Relaxed structures: NiGe

Films of NiGe were cut with (001) or (100) faces. Each has the bulk's composition, and bare surfaces. The in-plane lattice was held at the bulk's, and all atoms relaxed.

The (001) surface of NiGe (Pnma), 11.5 Å film, relaxed in r2SCAN (VASP):
16
Lattice="5.2857 0 0 0 3.4602 0 0 0 23.4242" pbc="T T F"
Ge 3.652 0.865 6.522
Ni 5.156 2.595 7.172
Ni 2.619 2.595 7.723
Ge 1.037 0.865 8.213
Ge 4.249 2.595 9.365
Ni 2.655 0.865 9.937
Ni 0.031 0.865 10.584
Ge 1.629 2.595 11.208
Ge 3.656 0.865 12.216
Ni 5.254 2.595 12.841
Ni 2.631 2.595 13.487
Ge 1.037 0.865 14.059
Ge 4.249 2.595 15.211
Ni 2.666 0.865 15.701
Ni 0.13 0.865 16.252
Ge 1.633 2.595 16.903
